Relaxed structures: CuAlO2

Biaxial strain was applied to CuAlO2 in the (10-10) plane. Positive strain is tensile. The atoms and the rest of the lattice relaxed, so that the only stress is the imposed one.

CuAlO2 (P63/mmc), relaxed in optB88-vdW (VASP):
{"group": "P6_3/mmc", "cell": {"a": 2.87, "c": 11.395}, "sites": [["Al", "2a", 0, 0, 0], ["Cu", "2c", "1/3", "2/3", 0.25], ["O", "4f", "1/3", "2/3", 0.0849]]}

CuAlO2 (P63/mmc), relaxed in HSEsol (our DFT code):
{"group": "P6_3/mmc", "cell": {"a": 2.834, "c": 11.194}, "sites": [["Al", "2a", 0, 0, 0], ["Cu", "2c", "1/3", "2/3", 0.25], ["O", "4f", "1/3", "2/3", 0.0856]]}

CuAlO2 (P63/mmc), -0.8% biaxial strain in the (10-10) plane, relaxed in HSE06 (our DFT code):
{"group": "Cmcm", "cell": {"a": 2.832, "b": 4.966, "c": 11.197}, "sites": [["Al", "4a", 0, 0, 0], ["Cu", "4c", 0, 0.3337, 0.75], ["O", "8f", 0, 0.3334, 0.5851]]}

CuAlO2 (P63/mmc), -0.8% biaxial strain in the (10-10) plane, relaxed in PBEsol (Quantum ESPRESSO):
{"group": "Cmcm", "cell": {"a": 2.827, "b": 4.96, "c": 11.196}, "sites": [["Al", "4a", 0, 0, 0], ["Cu", "4c", 0, 0.3336, 0.75], ["O", "8f", 0, 0.3332, 0.5856]]}

CuAlO2 (P63/mmc), -0.8% biaxial strain in the (10-10) plane, relaxed in r2SCAN (our DFT code):
{"group": "Cmcm", "cell": {"a": 2.822, "b": 4.949, "c": 11.205}, "sites": [["Al", "4a", 0, 0, 0], ["Cu", "4c", 0, 0.3337, 0.75], ["O", "8f", 0, 0.3333, 0.5852]]}

CuAlO2 (P63/mmc), -0.8% biaxial strain in the (10-10) plane, relaxed in HSEsol (our DFT code):
{"group": "Cmcm", "cell": {"a": 2.811, "b": 4.93, "c": 11.105}, "sites": [["Al", "4a", 0, 0, 0], ["Cu", "4c", 0, 0.3336, 0.75], ["O", "8f", 0, 0.3333, 0.5855]]}

CuAlO2 (P63/mmc), +0.8% biaxial strain in the (10-10) plane, relaxed in HSE06 (our DFT code):
{"group": "Cmcm", "cell": {"a": 2.878, "b": 4.924, "c": 11.378}, "sites": [["Al", "4a", 0, 0, 0], ["Cu", "4c", 0, 0.3329, 0.75], ["O", "8f", 0, 0.3332, 0.5851]]}

CuAlO2 (P63/mmc), +0.8% biaxial strain in the (10-10) plane, relaxed in PBEsol (Quantum ESPRESSO):
{"group": "Cmcm", "cell": {"a": 2.873, "b": 4.914, "c": 11.376}, "sites": [["Al", "4a", 0, 0, 0], ["Cu", "4c", 0, 0.3331, 0.75], ["O", "8f", 0, 0.3335, 0.5857]]}

CuAlO2 (P63/mmc), +0.8% biaxial strain in the (10-10) plane, relaxed in r2SCAN (our DFT code):
{"group": "Cmcm", "cell": {"a": 2.868, "b": 4.907, "c": 11.386}, "sites": [["Al", "4a", 0, 0, 0], ["Cu", "4c", 0, 0.333, 0.75], ["O", "8f", 0, 0.3333, 0.5852]]}

CuAlO2 (P63/mmc), +0.8% biaxial strain in the (10-10) plane, relaxed in HSEsol (our DFT code):
{"group": "Cmcm", "cell": {"a": 2.856, "b": 4.887, "c": 11.284}, "sites": [["Al", "4a", 0, 0, 0], ["Cu", "4c", 0, 0.333, 0.75], ["O", "8f", 0, 0.3333, 0.5856]]}

CuAlO2 (P63/mmc), +1.6% biaxial strain in the (10-10) plane, relaxed in HSE06 (our DFT code):
{"group": "Cmcm", "cell": {"a": 2.9, "b": 4.904, "c": 11.468}, "sites": [["Al", "4a", 0, 0, 0], ["Cu", "4c", 0, 0.3325, 0.75], ["O", "8f", 0, 0.333, 0.5851]]}

CuAlO2 (P63/mmc), +1.6% biaxial strain in the (10-10) plane, relaxed in PBEsol (Quantum ESPRESSO):
{"group": "Cmcm", "cell": {"a": 2.896, "b": 4.893, "c": 11.466}, "sites": [["Al", "4a", 0, 0, 0], ["Cu", "4c", 0, 0.3328, 0.75], ["O", "8f", 0, 0.3335, 0.5857]]}

CuAlO2 (P63/mmc), +1.6% biaxial strain in the (10-10) plane, relaxed in r2SCAN (our DFT code):
{"group": "Cmcm", "cell": {"a": 2.89, "b": 4.887, "c": 11.476}, "sites": [["Al", "4a", 0, 0, 0], ["Cu", "4c", 0, 0.3326, 0.75], ["O", "8f", 0, 0.3332, 0.5852]]}

CuAlO2 (P63/mmc), +1.6% biaxial strain in the (10-10) plane, relaxed in optB88-vdW (VASP):
{"group": "Cmcm", "cell": {"a": 2.916, "b": 4.93, "c": 11.578}, "sites": [["Al", "4a", 0, 0, 0], ["Cu", "4c", 0, 0.3325, 0.75], ["O", "8f", 0, 0.3332, 0.5849]]}

CuAlO2 (P63/mmc), +1.6% biaxial strain in the (10-10) plane, relaxed in HSEsol (our DFT code):
{"group": "Cmcm", "cell": {"a": 2.879, "b": 4.867, "c": 11.373}, "sites": [["Al", "4a", 0, 0, 0], ["Cu", "4c", 0, 0.3327, 0.75], ["O", "8f", 0, 0.3333, 0.5856]]}

CuAlO2 (P63/mmc), +1.6% biaxial strain in the (10-10) plane, relaxed in LDA (CP2K):
{"group": "Cmcm", "cell": {"a": 2.858, "b": 4.831, "c": 11.403}, "sites": [["Al", "4a", 0, 0, 0], ["Cu", "4c", 0, 0.3325, 0.75], ["O", "8f", 0, 0.3334, 0.5853]]}

CuAlO2 (P63/mmc), +1.6% biaxial strain in the (10-10) plane, other dimensions held, relaxed in HSE06 (our DFT code):
{"group": "Cmcm", "cell": {"a": 2.9, "b": 4.945, "c": 11.468}, "sites": [["Al", "4a", 0, 0, 0], ["Cu", "4c", 0, 0.3327, 0.75], ["O", "8f", 0, 0.333, 0.5849]]}

CuAlO2 (P63/mmc), +1.6% biaxial strain in the (10-10) plane, other dimensions held, relaxed in PBEsol (Quantum ESPRESSO):
{"group": "Cmcm", "cell": {"a": 2.896, "b": 4.936, "c": 11.466}, "sites": [["Al", "4a", 0, 0, 0], ["Cu", "4c", 0, 0.3329, 0.75], ["O", "8f", 0, 0.3334, 0.5855]]}

CuAlO2 (P63/mmc), +1.6% biaxial strain in the (10-10) plane, other dimensions held, relaxed in r2SCAN (our DFT code):
{"group": "Cmcm", "cell": {"a": 2.89, "b": 4.928, "c": 11.476}, "sites": [["Al", "4a", 0, 0, 0], ["Cu", "4c", 0, 0.3327, 0.75], ["O", "8f", 0, 0.3332, 0.5851]]}

CuAlO2 (P63/mmc), +1.6% biaxial strain in the (10-10) plane, other dimensions held, relaxed in HSEsol (our DFT code):
{"group": "Cmcm", "cell": {"a": 2.879, "b": 4.908, "c": 11.373}, "sites": [["Al", "4a", 0, 0, 0], ["Cu", "4c", 0, 0.3328, 0.75], ["O", "8f", 0, 0.3332, 0.5854]]}
